Magnetic moments of YNi4Si2 (P42/mnm)

The starting structure is that of LuFe4Ge2 (Pnnm), with Fe replaced by Ni, Lu replaced by Y, and Ge replaced by Si.

VASP relaxed the atoms and the lattice in PBE, with PBE PAW potentials (Si, Ni_pv, Y_sv), a 520 eV cutoff, Gaussian smearing of 0.1 eV and 4×4×7 k-points along the computed cell's own vectors. The spins are collinear and spin–orbit coupling is left out, so no moment has an orbital part. An atom's moment is the part within a sphere round it, so the atoms' moments needn't add up to the cell's.

Computing times, on virtual CPUs of a shared Intel Xeon server
Method | k-points | Work | Runs | Total CPU time
PBE (VASP) | 4×4×7 | 1 cell of 14 atoms, relaxed | 6 | 6.3 h
A total includes any relaxation, mostly from another method's geometry, and further runs for band edges, spin states, other properties or references, whose cells and meshes can differ.

The PBE formation energy is against the pure elements, each relaxed by the same method, and has no fitted corrections. In a test on known compounds, such values lay typically 0.05 eV per atom from measured enthalpies, and over 0.18 in one case of ten. It doesn't show whether the crystal is stable against other compounds.

The crystal is tetragonal (P42/mnm). Its 14-atom cell in JSON:
{"lattice_angstrom": [[7.2108, 0.0, 0.0], [0.0, 7.2108, 0.0], [0.0, 0.0, 3.6227]], "species": ["Si", "Si", "Si", "Si", "Ni", "Ni", "Ni", "Ni", "Ni", "Ni", "Ni", "Ni", "Y", "Y"], "fractional": [[0.2776, 0.2776, 0.5], [0.7224, 0.7224, 0.5], [0.2224, 0.7776, 0.0], [0.7776, 0.2224, 0.0], [0.8372, 0.4164, 0.5], [0.1628, 0.5836, 0.5], [0.6628, 0.9164, 0.0], [0.3372, 0.0836, 0.0], [0.5836, 0.1628, 0.5], [0.4164, 0.8372, 0.5], [0.9164, 0.6628, 0.0], [0.0836, 0.3372, 0.0], [0.5, 0.5, 0.0], [0.0, 0.0, 0.5]]}

Spin moments in μB, in the same order of atoms:
PBE: 0.00 0.00 0.00 0.00 0.00 0.00 0.00 0.00 0.00 0.00 0.00 0.00 0.00 0.00

Property | Method and value
Net spin moment of the 14-atom cell | PBE gives 0.00 μB
Formation energy | PBE gives −0.670 eV/atom
Volume | PBE gives 13.45 Å³ per atom

In PBE the state given has no atom with a moment of 0.1 μB or more, and no gap or one of under 0.1 eV. Its spins started with sizes of 1.5 μB on Ni. The crystal was first relaxed from a start with parallel spins, and two other patterns of signs were then tried at that geometry. Both ended with much the same moments as the first. An order that wasn't tried may lie lower. The relaxation kept the symmetry of the atoms and their starting spins. Any distortions of under 0.02 Å were then averaged out. The crystal started in the space group Pnnm and ended in P42/mnm.